BaCaAsBr (R-3m)

This crystal was modelled from BaCaSbBr (R-3m) by replacing Sb by As.

How was it computed?
Structure relaxed by r2SCAN in the program VASP. Also run on that structure: the hybrid HSE06 (VASP). Relaxed separately: PBEsol (VASP) and the machine-learned potential SevenNet-0.

Computing times, on virtual CPUs of a shared Intel Xeon server
Method | k-points | One run
r2SCAN (VASP) | 5×5×5 | 6.4 min on 1 CPU
PBEsol (VASP) | 5×5×5 | 3 min on 1 CPU
LAK (VASP) | 5×5×5 | 3.5 min on 6 CPUs
DD-r2SCANH (VASP) | 3×3×3 | 2.9 min on 8 CPUs
HSE06 (VASP) | 3×3×3 | 3.2 min on 8 CPUs
SevenNet-0 | n/a | under 1 s on 1 CPU
One run is the wall time to compute the 8-atom cell from scratch, at fixed geometry with those k-points, plus any analysis of its bands, orbitals and charges, which differs between methods. One run of DD-r2SCANH (VASP) leaves out the run for its permittivity. Semilocal runs correct the energies, forces and stresses of HSE06 (VASP) for a coarse k-mesh, and a single run's time leaves them out.

The formation energy's elemental references include the Br2 molecule. The HSE06 k-mesh is coarse, which can put its gap about 0.05 eV off.

Where are the atoms?
The crystal is trigonal (R-3m). Its primitive cell in POSCAR format:
BaCaAsBr
1.0
-4.9958 0 0
2.4979 -4.3264 0
2.4979 1.4422 12.9716
Ca Br As Ba
2 2 2 2
Direct
0.6099 0.305 0.9149
0.3901 0.695 0.0851
0.3936 0.1968 0.5904
0.6064 0.8032 0.4096
0.7649 0.3824 0.1473
0.2351 0.6176 0.8527
0.2025 0.1013 0.3038
0.7975 0.8987 0.6962

What does the calculation predict?
Property | r2SCAN | HSE06 | PBEsol | SevenNet-0
Band gap (eV) | 2.43 | 2.83 | 2.02 | n/a
Formation energy (eV/atom) | −1.863 | n/a | −1.616 | −1.617
Volume per atom (Å³) | 35.05 | n/a | 33.56 | 35.65
Mean static permittivity | n/a | n/a | 11.7 | n/a
Bulk modulus (GPa) | 30 | n/a | 32 | 27
Harmonic-mean electron mass (m_e) | 0.690 | 0.623 | 0.653 | n/a
Long-wavelength refractive index | n/a | n/a | 2.36 | n/a
Shear modulus (GPa) | 14 | n/a | 14 | 12

In r2SCAN the gap is nearly direct; the valence edge is mainly As p; the conduction edge is mainly Ca d and Ba d.

What is known of its stability?
At 0 K, PBEsol finds no imaginary vibration at the zone centre.